Relaxed structures: Fe2Al

Films of Fe2Al were cut with (110) or (101) faces. Each has the bulk's composition, and bare surfaces. Indices refer to the conventional cell of the ordered crystal (I4/mmm). On the cubic axes of the simpler crystal in which Al and Fe aren't told apart, (110) is of the type {110} and (101) is of the type {310}. The in-plane lattice was held at the bulk's, and all atoms relaxed.

The (110) surface of Fe2Al (I4/mmm), 10.1 Å film, spin-polarized, relaxed in r2SCAN:
15
Lattice="4.2741 0 0 -2.137 4.0754 0 0 0 21.111" pbc="T T F"
Al 2.137 0 6.179
Fe 0 1.406 6.333
Fe 2.137 2.669 6.333
Fe 2.137 1.415 8.408
Fe 0 2.66 8.408
Al 0 0 8.461
Al 2.137 0 10.556
Fe 0 1.434 10.556
Fe 2.137 2.641 10.556
Al 0 0 12.65
Fe 2.137 1.415 12.703
Fe 0 2.66 12.703
Fe 0 1.406 14.778
Fe 2.137 2.669 14.778
Al 2.137 0 14.932

The (110) surface of Fe2Al (I4/mmm), 10.1 Å film, spin-polarized, relaxed in PBEsol:
15
Lattice="4.0556 0 0 -2.0278 4.2273 0 0 0 21.111" pbc="T T F"
Al 2.028 0 6.35
Fe 0 1.502 6.562
Fe 2.028 2.725 6.562
Al 0 0 8.541
Fe 2.028 1.486 8.51
Fe 0 2.741 8.51
Al 2.028 0 10.556
Fe 0 1.508 10.556
Fe 2.028 2.72 10.556
Al 0 0 12.57
Fe 2.028 1.486 12.601
Fe 0 2.741 12.601
Fe 0 1.502 14.549
Fe 2.028 2.725 14.549
Al 2.028 0 14.761

The (101) surface of Fe2Al (I4/mmm), 13.6 Å film, spin-polarized, relaxed in r2SCAN:
15
Lattice="3.0222 0 0 -1.5111 4.3448 0 0 0 25.6163" pbc="T T F"
Fe 1.511 1.331 6.315
Al 1.511 3.76 7.114
Fe 0 1.907 8.079
Fe 1.511 0.215 9.052
Al 1.511 2.709 9.98
Fe 0 0.85 10.897
Fe 0 3.515 11.887
Al 1.511 1.655 12.808
Fe 1.511 4.141 13.73
Fe 0 2.46 14.72
Al 1.511 0.601 15.636
Fe 1.511 3.096 16.564
Fe 0 1.403 17.538
Al 0 3.896 18.503
Fe 1.511 1.98 19.301

The (101) surface of Fe2Al (I4/mmm), 13.6 Å film, spin-polarized, relaxed in PBEsol:
15
Lattice="2.8678 0 0 -1.4339 4.4639 0 0 0 25.6163" pbc="T T F"
Fe 1.434 1.044 6.634
Al 1.434 3.559 7.298
Fe 0 1.712 8.259
Fe 1.434 0.015 9.193
Al 1.434 2.628 10.107
Fe 0 0.736 10.957
Fe 0 3.578 11.933
Al 1.434 1.701 12.808
Fe 1.434 4.287 13.683
Fe 0 2.665 14.659
Al 1.434 0.774 15.51
Fe 1.434 3.386 16.423
Fe 0 1.689 17.357
Al 0 4.306 18.318
Fe 1.434 2.357 18.982
